Relaxed structures: MgHf4InN2

Films of MgHf4InN2 with (11-20) faces were cut to different thicknesses. Each has the bulk's composition, and bare surfaces. The in-plane lattice was held at the bulk's, and all atoms relaxed.

The (11-20) surface of MgHf4InN2 (P-6m2), 4.8 Å film, relaxed in r2SCAN:
24
Lattice="15.0003 0 0 0 5.6011 0 0 0 16.216" pbc="T T F"
In 7.5 1.178 6.452
Mg 0 2.729 6.527
Hf 2.724 0.777 6.563
Hf 12.276 0.777 6.563
Hf 4.935 2.884 6.551
Hf 10.065 2.884 6.551
N 3.844 4.651 6.603
N 11.156 4.651 6.603
Mg 0 0.007 8.108
Hf 5.13 0.001 8.108
Hf 9.87 0.001 8.108
N 3.837 1.841 8.108
N 11.163 1.841 8.108
Hf 2.56 3.709 8.108
Hf 12.44 3.709 8.108
In 7.5 3.835 8.108
N 3.844 4.651 9.613
N 11.156 4.651 9.613
Hf 2.724 0.777 9.653
Hf 12.276 0.777 9.653
Mg 0 2.729 9.689
Hf 4.935 2.884 9.665
Hf 10.065 2.884 9.665
In 7.5 1.178 9.764

The (11-20) surface of MgHf4InN2 (P-6m2), 4.8 Å film, relaxed in PBEsol:
24
Lattice="14.8951 0 0 0 5.5703 0 0 0 16.216" pbc="T T F"
In 7.448 1.147 6.466
Mg 0 2.74 6.516
Hf 2.7 0.776 6.583
Hf 12.195 0.776 6.583
Hf 4.914 2.865 6.574
Hf 9.981 2.865 6.574
N 3.815 4.622 6.603
N 11.08 4.622 6.603
Mg 0 0.007 8.108
Hf 5.088 0.006 8.108
Hf 9.807 0.006 8.108
N 3.805 1.837 8.108
N 11.09 1.837 8.108
Hf 2.542 3.684 8.108
Hf 12.353 3.684 8.108
In 7.448 3.816 8.108
Hf 2.7 0.776 9.633
Hf 12.195 0.776 9.633
Hf 4.914 2.865 9.642
Hf 9.981 2.865 9.642
N 3.815 4.622 9.613
N 11.08 4.622 9.613
In 7.448 1.147 9.75
Mg 0 2.74 9.699

The (11-20) surface of MgHf4InN2 (P-6m2), 6.4 Å film, relaxed in r2SCAN:
32
Lattice="15.0003 0 0 0 5.6011 0 0 0 17.824" pbc="T T F"
Hf 2.705 0.761 6.517
Hf 12.295 0.761 6.517
Hf 4.905 2.885 6.508
Hf 10.095 2.885 6.508
In 7.5 1.177 6.577
N 3.838 4.647 6.618
N 11.163 4.647 6.618
Mg 0 2.667 6.697
In 7.5 3.866 7.906
Mg 0 5.545 7.981
Hf 5.08 0.011 8.123
Hf 9.92 0.011 8.123
N 3.843 1.872 8.057
N 11.157 1.872 8.057
Hf 2.591 3.734 8.182
Hf 12.41 3.734 8.182
Hf 2.591 0.934 9.642
Hf 12.41 0.934 9.642
Hf 5.08 2.811 9.701
Hf 9.92 2.811 9.701
Mg 0 2.744 9.843
N 3.843 4.673 9.767
N 11.157 4.673 9.767
In 7.5 1.065 9.918
Mg 0 5.468 11.127
N 3.838 1.847 11.206
N 11.163 1.847 11.206
In 7.5 3.978 11.247
Hf 4.905 0.084 11.316
Hf 10.095 0.084 11.316
Hf 2.705 3.561 11.307
Hf 12.295 3.561 11.307

The (11-20) surface of MgHf4InN2 (P-6m2), 6.4 Å film, relaxed in PBEsol:
32
Lattice="14.8951 0 0 0 5.5703 0 0 0 17.824" pbc="T T F"
Hf 2.686 0.764 6.539
Hf 12.209 0.764 6.539
Hf 4.883 2.869 6.533
Hf 10.012 2.869 6.533
In 7.448 1.151 6.593
N 3.808 4.622 6.623
N 11.087 4.622 6.623
Mg 0 2.671 6.674
In 7.448 3.838 7.919
Mg 0 5.52 7.993
Hf 5.042 0.011 8.134
Hf 9.853 0.011 8.134
N 3.81 1.858 8.065
N 11.085 1.858 8.065
Hf 2.572 3.711 8.183
Hf 12.323 3.711 8.183
Hf 2.572 0.926 9.641
Hf 12.323 0.926 9.641
Hf 5.042 2.796 9.69
Hf 9.853 2.796 9.69
Mg 0 2.735 9.831
N 3.81 4.643 9.759
N 11.085 4.643 9.759
In 7.448 1.053 9.905
Mg 0 5.456 11.15
N 3.808 1.837 11.201
N 11.087 1.837 11.201
In 7.448 3.936 11.231
Hf 4.883 0.084 11.291
Hf 10.012 0.084 11.291
Hf 2.686 3.549 11.285
Hf 12.209 3.549 11.285

The (11-20) surface of MgHf4InN2 (P-6m2), 8.0 Å film, relaxed in r2SCAN:
40
Lattice="15.0003 0 0 0 5.6011 0 0 0 19.4319" pbc="T T F"
In 7.5 1.113 6.443
Hf 2.677 0.78 6.53
Hf 12.323 0.78 6.53
Hf 4.895 2.892 6.503
Hf 10.105 2.892 6.503
Mg 0 2.692 6.592
N 3.808 4.654 6.613
N 11.192 4.654 6.613
In 7.5 3.827 7.854
Hf 5.092 0.008 8.067
Hf 9.909 0.008 8.067
N 3.843 1.868 8.075
N 11.157 1.868 8.075
Hf 2.566 3.724 8.141
Hf 12.434 3.724 8.141
Mg 0 5.581 8.097
Hf 2.634 0.943 9.716
In 7.5 0.919 9.716
Hf 12.366 0.943 9.716
Mg 0 2.754 9.716
Hf 5.072 2.815 9.716
Hf 9.928 2.815 9.716
N 3.859 4.684 9.716
N 11.141 4.684 9.716
Hf 2.566 3.724 11.291
Hf 12.434 3.724 11.291
Mg 0 5.581 11.335
Hf 5.092 0.008 11.364
Hf 9.909 0.008 11.364
N 3.843 1.868 11.357
N 11.157 1.868 11.357
In 7.5 3.827 11.578
Mg 0 2.692 12.84
N 3.808 4.654 12.819
N 11.192 4.654 12.819
Hf 2.677 0.78 12.902
Hf 12.323 0.78 12.902
Hf 4.895 2.892 12.929
Hf 10.105 2.892 12.929
In 7.5 1.113 12.989

The (11-20) surface of MgHf4InN2 (P-6m2), 8.0 Å film, relaxed in PBEsol:
40
Lattice="14.8951 0 0 0 5.5703 0 0 0 19.4319" pbc="T T F"
In 7.448 1.085 6.454
Hf 4.878 2.874 6.538
Hf 10.017 2.874 6.538
Hf 2.662 0.776 6.557
Hf 12.234 0.776 6.557
Mg 0 2.716 6.569
N 3.785 4.627 6.617
N 11.11 4.627 6.617
In 7.448 3.795 7.905
Hf 5.055 0.012 8.083
Hf 9.841 0.012 8.083
N 3.807 1.856 8.086
N 11.088 1.856 8.086
Hf 2.552 3.7 8.147
Hf 12.343 3.7 8.147
Mg 0 5.556 8.106
Hf 2.616 0.934 9.716
In 7.448 0.931 9.716
Hf 12.279 0.934 9.716
Mg 0 2.734 9.716
Hf 5.027 2.797 9.716
Hf 9.868 2.797 9.716
N 3.829 4.654 9.716
N 11.066 4.654 9.716
Hf 5.055 0.012 11.349
Hf 9.841 0.012 11.349
N 3.807 1.856 11.346
N 11.088 1.856 11.346
Hf 2.552 3.7 11.285
Hf 12.343 3.7 11.285
Mg 0 5.556 11.326
In 7.448 3.795 11.527
N 3.785 4.627 12.815
N 11.11 4.627 12.815
Hf 2.662 0.776 12.875
Hf 12.234 0.776 12.875
Mg 0 2.716 12.863
Hf 4.878 2.874 12.894
Hf 10.017 2.874 12.894
In 7.448 1.085 12.978
